Relaxed structures: Li4Zn4As3P

In Li4Zn4As3P, one As atom in 6 was replaced by Si or Te. All runs used one cell of 24 atoms, in which the atoms and the lattice relaxed.

Si substituting for As in Li4Zn4As3P (P-43m), 1 in 6, relaxed in PBE (VASP):
{"group": "I-4m2", "cell": {"a": 8.346, "c": 11.81}, "sites": [["As", "2b", 0, 0, 0.5], ["As", "8h", 0.249, 0.251, 0.25], ["Li", "8i", 0, 0.2528, 0.8765], ["Li", "8i", 0, 0.2554, 0.3759], ["P", "4f", 0, 0.5, 0.0002], ["Si", "2a", 0, 0, 0], ["Zn", "8i", 0, 0.2445, 0.1176], ["Zn", "8i", 0, 0.2548, 0.6236]]}

Si substituting for As in Li4Zn4As3P (P-43m), 1 in 6, relaxed in r2SCAN (VASP):
{"group": "I-4m2", "cell": {"a": 8.27, "c": 11.7}, "sites": [["As", "2b", 0, 0, 0.5], ["As", "8h", 0.2491, 0.2509, 0.25], ["Li", "8i", 0, 0.2526, 0.876], ["Li", "8i", 0, 0.2545, 0.3755], ["P", "4f", 0, 0.5, 0.0002], ["Si", "2a", 0, 0, 0], ["Zn", "8i", 0, 0.2448, 0.1179], ["Zn", "8i", 0, 0.2546, 0.6235]]}

Te substituting for As in Li4Zn4As3P (P-43m), 1 in 6, relaxed in PBE (VASP):
{"group": "I-4m2", "cell": {"a": 8.521, "c": 11.973}, "sites": [["As", "2b", 0, 0, 0.5], ["As", "8h", 0.2497, 0.2503, 0.75], ["Li", "8i", 0, 0.2479, 0.3779], ["Li", "8i", 0, 0.267, 0.8709], ["P", "4f", 0, 0.5, 0.0002], ["Te", "2a", 0, 0, 0], ["Zn", "8i", 0, 0.2524, 0.6222], ["Zn", "8i", 0, 0.2803, 0.1351]]}

Te substituting for As in Li4Zn4As3P (P-43m), 1 in 6, relaxed in r2SCAN (VASP):
{"group": "I-4m2", "cell": {"a": 8.435, "c": 11.844}, "sites": [["As", "2b", 0, 0, 0.5], ["As", "8h", 0.2498, 0.2502, 0.25], ["Li", "8i", 0, 0.2469, 0.3777], ["Li", "8i", 0, 0.2662, 0.8701], ["P", "4f", 0, 0.5, 0], ["Te", "2a", 0, 0, 0], ["Zn", "8i", 0, 0.2524, 0.6224], ["Zn", "8i", 0, 0.2808, 0.1349]]}
